Relaxed structures: Zr5RuCo4

Films of Zr5RuCo4 with (110) faces were cut to different thicknesses. Each has the bulk's composition, and bare surfaces. The in-plane lattice was held at the bulk's, and all atoms relaxed.

Zr5RuCo4 (P4/mmm), spin-polarized, relaxed in PBEsol:
{"group": "P4/mmm", "cell": {"a": 3.165, "c": 15.702}, "sites": [["Co", "2h", 0.5, 0.5, 0.0985], ["Co", "2h", 0.5, 0.5, 0.2968], ["Ru", "1d", 0.5, 0.5, 0.5], ["Zr", "1a", 0, 0, 0], ["Zr", "2g", 0, 0, 0.1974], ["Zr", "2g", 0, 0, 0.3953]]}

The (110) surface of Zr5RuCo4 (P4/mmm), 4.5 Å film, spin-polarized, relaxed in r2SCAN:
20
Lattice="16.0991 0 0 0 4.5548 0 0 0 15.2441" pbc="T T F"
Zr 0 2.277 6.467
Zr 3.228 2.277 6.47
Zr 6.451 2.277 6.462
Zr 9.648 2.277 6.462
Zr 12.871 2.277 6.47
Ru 8.05 0 6.674
Co 4.814 0 6.827
Co 11.285 0 6.827
Co 1.605 0 6.855
Co 14.494 0 6.855
Co 1.605 2.277 8.389
Co 4.814 2.277 8.417
Co 11.285 2.277 8.417
Co 14.494 2.277 8.389
Ru 8.05 2.277 8.57
Zr 0 0 8.777
Zr 3.228 0 8.774
Zr 6.451 0 8.782
Zr 9.648 0 8.782
Zr 12.871 0 8.774

The (110) surface of Zr5RuCo4 (P4/mmm), 4.5 Å film, spin-polarized, relaxed in PBEsol:
20
Lattice="15.6993 0 0 0 4.4755 0 0 0 15.2441" pbc="T T F"
Zr 0 2.238 6.473
Zr 3.126 2.238 6.476
Zr 6.269 2.238 6.459
Zr 9.43 2.238 6.459
Zr 12.574 2.238 6.476
Ru 7.85 0 6.681
Co 1.561 0 6.868
Co 4.682 0 6.862
Co 11.017 0 6.862
Co 14.138 0 6.868
Co 1.561 2.238 8.376
Co 4.682 2.238 8.382
Co 11.017 2.238 8.382
Co 14.138 2.238 8.376
Ru 7.85 2.238 8.563
Zr 0 0 8.771
Zr 3.126 0 8.769
Zr 6.269 0 8.785
Zr 9.43 0 8.785
Zr 12.574 0 8.769

The (110) surface of Zr5RuCo4 (P4/mmm), 6.7 Å film, spin-polarized, relaxed in r2SCAN:
30
Lattice="16.0991 0 0 0 4.5548 0 0 0 17.4881" pbc="T T F"
Zr 0 2.277 6.445
Zr 6.458 2.277 6.418
Zr 9.641 2.277 6.418
Zr 3.207 2.277 6.454
Zr 12.892 2.277 6.454
Ru 8.05 0 6.616
Co 1.611 0 6.711
Co 4.81 0 6.684
Co 11.289 0 6.684
Co 14.488 0 6.711
Zr 0 0 8.744
Zr 3.214 0 8.744
Zr 6.422 0 8.744
Zr 9.677 0 8.744
Zr 12.885 0 8.744
Co 1.592 2.277 8.744
Co 4.83 2.277 8.744
Ru 8.05 2.277 8.744
Co 11.269 2.277 8.744
Co 14.507 2.277 8.744
Co 1.611 0 10.777
Co 4.81 0 10.804
Co 11.289 0 10.804
Co 14.488 0 10.777
Ru 8.05 0 10.872
Zr 0 2.277 11.044
Zr 3.207 2.277 11.034
Zr 12.892 2.277 11.034
Zr 6.458 2.277 11.07
Zr 9.641 2.277 11.07

The (110) surface of Zr5RuCo4 (P4/mmm), 6.7 Å film, spin-polarized, relaxed in PBEsol:
30
Lattice="15.6993 0 0 0 4.4755 0 0 0 17.4881" pbc="T T F"
Zr 6.273 2.238 6.413
Zr 9.426 2.238 6.413
Zr 0 2.238 6.502
Zr 3.139 2.238 6.493
Zr 12.56 2.238 6.493
Ru 7.85 0 6.626
Co 4.671 0 6.747
Co 11.029 0 6.747
Co 1.562 0 6.772
Co 14.137 0 6.772
Zr 0 0 8.744
Zr 3.137 0 8.744
Zr 6.238 0 8.744
Zr 9.461 0 8.744
Zr 12.562 0 8.744
Co 1.58 2.238 8.744
Co 4.685 2.238 8.744
Ru 7.85 2.238 8.744
Co 11.014 2.238 8.744
Co 14.12 2.238 8.744
Co 1.562 0 10.716
Co 4.671 0 10.742
Co 11.029 0 10.742
Co 14.137 0 10.716
Ru 7.85 0 10.862
Zr 0 2.238 10.987
Zr 3.139 2.238 10.995
Zr 12.56 2.238 10.995
Zr 6.273 2.238 11.075
Zr 9.426 2.238 11.075

The (110) surface of Zr5RuCo4 (P4/mmm), 9.0 Å film, spin-polarized, relaxed in r2SCAN:
40
Lattice="16.0991 0 0 0 4.5548 0 0 0 19.7322" pbc="T T F"
Zr 0 2.277 6.417
Zr 3.227 2.277 6.43
Zr 6.452 2.277 6.373
Zr 9.647 2.277 6.373
Zr 12.872 2.277 6.43
Ru 8.05 0 6.612
Co 1.605 0 6.732
Co 4.803 0 6.711
Co 11.296 0 6.711
Co 14.494 0 6.732
Co 1.597 2.277 8.639
Co 4.835 2.277 8.641
Co 11.265 2.277 8.641
Co 14.502 2.277 8.639
Zr 0 0 8.729
Zr 3.216 0 8.731
Zr 6.422 0 8.71
Zr 9.677 0 8.71
Zr 12.883 0 8.731
Ru 8.05 2.277 8.702
Ru 8.05 0 11.031
Zr 0 2.277 11.004
Zr 3.216 2.277 11.001
Zr 6.422 2.277 11.022
Zr 9.677 2.277 11.022
Zr 12.883 2.277 11.001
Co 1.597 0 11.093
Co 4.835 0 11.091
Co 11.265 0 11.091
Co 14.502 0 11.093
Co 1.605 2.277 13
Co 4.803 2.277 13.021
Co 11.296 2.277 13.021
Co 14.494 2.277 13
Ru 8.05 2.277 13.12
Zr 0 0 13.316
Zr 3.227 0 13.302
Zr 12.872 0 13.302
Zr 6.452 0 13.36
Zr 9.647 0 13.36

The (110) surface of Zr5RuCo4 (P4/mmm), 9.0 Å film, spin-polarized, relaxed in PBEsol:
40
Lattice="15.6993 0 0 0 4.4755 0 0 0 19.7322" pbc="T T F"
Zr 6.267 2.238 6.401
Zr 9.432 2.238 6.401
Zr 0 2.238 6.5
Zr 3.126 2.238 6.502
Zr 12.573 2.238 6.502
Ru 7.85 0 6.641
Co 1.561 0 6.824
Co 4.66 0 6.788
Co 11.039 0 6.788
Co 14.138 0 6.824
Co 1.562 2.238 8.602
Co 4.692 2.238 8.615
Co 11.007 2.238 8.615
Co 14.138 2.238 8.602
Zr 6.232 0 8.723
Zr 9.467 0 8.723
Ru 7.85 2.238 8.708
Zr 0 0 8.768
Zr 3.123 0 8.767
Zr 12.576 0 8.767
Ru 7.85 0 11.024
Zr 0 2.238 10.965
Zr 3.123 2.238 10.965
Zr 6.232 2.238 11.009
Zr 9.467 2.238 11.009
Zr 12.576 2.238 10.965
Co 1.562 0 11.13
Co 4.692 0 11.117
Co 11.007 0 11.117
Co 14.138 0 11.13
Co 1.561 2.238 12.908
Co 4.66 2.238 12.944
Co 11.039 2.238 12.944
Co 14.138 2.238 12.908
Ru 7.85 2.238 13.092
Zr 0 0 13.232
Zr 3.126 0 13.23
Zr 12.573 0 13.23
Zr 6.267 0 13.331
Zr 9.432 0 13.331
